Crystal record: Na3CdNi2F9 (P4/mmm)

The starting structure is that of K3MgCu2F9 (P4/mmm), with Cu replaced by Ni, Mg replaced by Cd, and K replaced by Na.

VASP relaxed the atoms and the lattice in PBE+U, with PBE PAW potentials (F, Na_pv, Ni_pv, Cd), a 520 eV cutoff, Gaussian smearing of 0.05 eV, U = 6.2 eV on Ni d and 6×6×2 k-points along the computed cell's own vectors. r2SCAN was run once at that geometry, with no U, from the same starting spins. The spins are collinear and spin–orbit coupling is left out, so no moment has an orbital part. An atom's moment is the part within a sphere round it, so the atoms' moments needn't add up to the cell's. In a test, such moments on V to Ni lay typically 0.2 to 0.4 μB from measured ordered moments. In a test, a search of spin orders like the one below ended with antiparallel spins for three in four known antiferromagnets, and with parallel ones for seven in eight ferromagnets.

Computing times, on virtual CPUs of a shared Intel Xeon server
Method | k-points | Work | Runs | Total CPU time
PBE+U (VASP) | 6×6×2 | 1 cell of 15 atoms, relaxed | 5 | 57 min
r2SCAN (VASP) | 6×6×2 | 1 cell of 15 atoms, fixed geometry | 1 | 55 min
A total includes any relaxation, mostly from another method's geometry, and further runs for band edges, spin states, other properties or references, whose cells and meshes can differ.

A machine-learned potential finds that the relaxed structure, once disturbed, distorts and gains about 72 meV per atom or more. The PBE+U formation energy is against the pure elements, each relaxed by the same method but with no U on Ni. It includes the fitted corrections of Wang et al. (2021) that the Materials Project uses: −0.462 eV for each F and −2.541 eV for each Ni. In a test on known compounds, such values lay typically 0.05 eV per atom from measured enthalpies, and over 0.18 in one case of ten. It doesn't show whether the crystal is stable against other compounds.

The crystal is tetragonal (P4/mmm). Its 15-atom cell in POSCAR format:
Na3CdNi2F9
1.0
4.1671 0 0
0 4.1671 0
0 0 12.4574
F Na Ni Cd
9 3 2 1
Direct
0.5 0 0
0.5 0 0.3434
0.5 0 0.6566
0.5 0.5 0.8133
0.5 0.5 0.1867
0.5 0.5 0.5
0 0.5 0
0 0.5 0.3434
0 0.5 0.6566
0 0 0.8003
0 0 0.1997
0 0 0.5
0.5 0.5 0.3424
0.5 0.5 0.6576
0.5 0.5 0

Spin moments in μB, in the same order of atoms:
PBE+U: 0.00 0.04 −0.04 −0.02 0.02 0.00 0.00 0.04 −0.04 0.00 0.00 0.00 1.85 −1.85 0.00
r2SCAN: 0.00 0.06 −0.06 −0.04 0.04 0.00 0.00 0.06 −0.06 0.00 0.00 0.00 1.77 −1.77 0.00

Net spin moment of the 15-atom cell: PBE+U gives 0.00 μB, r2SCAN gives 0.00 μB
Formation energy: PBE+U gives −2.523 eV/atom
Volume: PBE+U gives 14.42 Å³ per atom

In PBE+U the state given has antiparallel spins that cancel, and a gap at the computed k-points. Its spins started with sizes of 3 μB on Ni. The crystal was first relaxed from a start with parallel spins, and one other pattern of signs was then tried at that geometry. That lay 8 meV per atom of Ni below the first state, so it was relaxed in its turn and is the one given. The first had parallel spins, with a net moment of 4.00 μB for this cell. So small a difference leaves the true order open. The relaxation kept the symmetry of the atoms and their starting spins. Any distortions of under 0.02 Å were then averaged out.